Monoclinic Cr2Ag2SbS6 from first principles

The starting structure is a calculated one from the Alexandria database (agm004585635).

How was it computed?
The geometry is from HSE06 (our DFT code, 420 eV cutoff) under symmetry constraints. Values from r2SCAN (our DFT code) follow a separate relaxation.

Computing times, on virtual CPUs of a shared AMD EPYC server
Method | k-points | One run
HSE06 (our DFT code) | 5×5×4 | 82 s on 8 CPUs
r2SCAN (our DFT code) | 5×5×4 | 2.3 min on 1 CPU
TM (VASP) | 5×5×4 | not given
HISS (our DFT code) | 3×3×2 | 65 s on 2 CPUs
PBEsol+DMFT (w2dynamics) | 6×6×4 | not given
One run is the wall time to compute the 11-atom cell from scratch, at fixed geometry with those k-points, plus any analysis of its bands, orbitals and charges, which differs between methods. DMFT's k-points and times are for primitive cells, which can have fewer atoms, and one run covers its bands and all the iterations of its loop.

Spin-orbit coupling is left out of the properties listed below, though the crystal holds Sb. The formation energy's elemental references include the S8 molecule. Bulk Cr2Ag2SbS6 was computed with parallel spins. At its relaxed geometry under PBEsol, the lower of two antiparallel starts ends within 15 meV per magnetic atom, so the true order is left open.

Where are the atoms?
The crystal is monoclinic (C2/m). Its primitive cell in extended XYZ format, in Å:
11
Lattice="3.1474 -5.4412 0.01 3.1474 5.4412 0.01 -2.1655 0 7.3274" pbc="T T T"
S 1.129 0 4.989
S 3.001 0 2.358
S 3.199 -3.492 2.375
S 0.93 3.492 4.972
S 0.93 -3.492 4.972
S 3.199 3.492 2.375
Cr 2.065 -1.748 3.674
Cr 2.065 1.748 3.674
Ag 3.147 -3.537 0.01
Ag 3.147 3.537 0.01
Sb -1.083 0 3.664

What does the calculation predict?
Property | Method and value
Band gap (eV) | HSE06 gives 0.64, r2SCAN gives 0.35
Formation energy (eV/atom) | HSE06 gives −0.584, r2SCAN gives −0.598
Spin moment per atom (μB) | HSE06 gives 0.45, r2SCAN gives 0.45
Volume per atom (Å³) | HSE06 gives 22.84, r2SCAN gives 22.72

PBEsol in our DFT code disagrees on the formation energy, giving −0.411 eV/atom. The machine-learned potential SevenNet-l3i5 disagrees on the formation energy, giving −0.416 eV/atom. r2SCAN+rVV10 in our DFT code has no result, as its relaxation didn't settle in 14 steps. Dynamical mean-field theory (PBEsol+DMFT in w2dynamics; U = 4.5 eV and J = 0.7 eV on Cr d; a static U of 3 eV on S p and 2 eV on Sb p) describes the paramagnet at 600 K. Such results depend on U and J, and some true Mott insulators stay metals. The paramagnet is a bad metal, in which d electrons of Cr scatter too strongly to form quasiparticles, so it has no mass enhancement. It has unscreened d moments of up to 2.9 μB.

What is known of its stability?
At 0 K, PBEsol in our DFT code finds no imaginary vibration at the zone centre.